Computed properties of BaSr3Co2Pd2N2 (Fmmm)

This crystal was built from Sr2CoPdN (P4/mmm) by replacing 25% of the Sr by Ba in an ordered pattern.

Our DFT code relaxed the cell in r2SCAN, with our DFT code's soft PAW datasets, plane waves to 500 eV, Gaussian smearing of 0.1 eV. That geometry also served for LDA (VASP). A copy was also relaxed with PBEsol (our DFT code) and the machine-learned potential SevenNet-0.

Computing times, on virtual CPUs of a shared AMD EPYC server
Method | k-points | One run
r2SCAN (our DFT code) | 7×7×7 | 1.7 min on 1 CPU
PBEsol (our DFT code) | 7×7×7 | 1.7 min on 1 CPU
LDA (VASP) | 7×7×7 | not given
SevenNet-0 | n/a | under 1 s on 1 CPU
PBEsol+DMFT (w2dynamics) | 6×6×6 | not given
One run is the wall time to compute the 10-atom cell from scratch, at fixed geometry with those k-points, plus any analysis of its bands, orbitals and charges, which differs between methods. DMFT's k-points and times are for primitive cells, which can have fewer atoms, and one run covers its bands and all the iterations of its loop.

The properties listed below are for a state with no moment on Co. Bulk BaSr3Co2Pd2N2 was computed without spin, since parallel spins gain little or nothing in it. At its relaxed geometry under PBEsol, an antiparallel start keeps its moments and ends about 5 meV per magnetic atom lower, which may be the k-mesh's error, so whether it is magnetic is left open. The density of states is a broadened average over interpolated bands, and can be 20% or more from the value at the Fermi level itself.

Property | Method and value
Formation energy (eV/atom) | r2SCAN gives −0.485, PBEsol gives −0.495, SevenNet-0 gives −0.458
Volume per atom (Å³) | r2SCAN gives 20.85, PBEsol gives 20.19, SevenNet-0 gives 21.75
Bulk modulus (GPa) | PBEsol gives 75, SevenNet-0 gives 59
Density of states within 0.4 eV of E_F (states/eV per atom) | r2SCAN gives 0.42, PBEsol gives 0.47, LDA gives 0.48
Shear modulus (GPa) | PBEsol gives 36, SevenNet-0 gives 23
Debye temperature from elasticity (K) | PBEsol gives 294, SevenNet-0 gives 240

It has no band gap in r2SCAN. Dynamical mean-field theory (PBEsol+DMFT in w2dynamics; U = 8.1 eV and J = 0.88 eV on Co d; a static U of 6 eV on N p) describes the paramagnet at 600 K. Such results depend on U and J, and some true Mott insulators stay metals. The paramagnet is a bad metal, in which d electrons of Co scatter too strongly to form quasiparticles, so it has no mass enhancement. It has unscreened d moments of up to 1.6 μB.

At 0 K, r2SCAN finds it unstable, with imaginary vibration at the zone centre (down to 32i cm⁻¹).

The crystal is orthorhombic (Fmmm). Its primitive cell in POSCAR format:
BaSr3Co2Pd2N2
1.0
5.4021 0 3.4877
0 5.5329 3.4877
-5.4021 0 3.4877
N Co Ba Sr Pd
2 2 1 3 2
Direct
0.2556 0.9888 0.2556
0.7444 0.0112 0.7444
0 0 0
0.5 0 0.5
0 0.5 0
0.5 0.5 0.5
0.5 0 0
0 0 0.5
0 0.5 0.5
0.5 0.5 0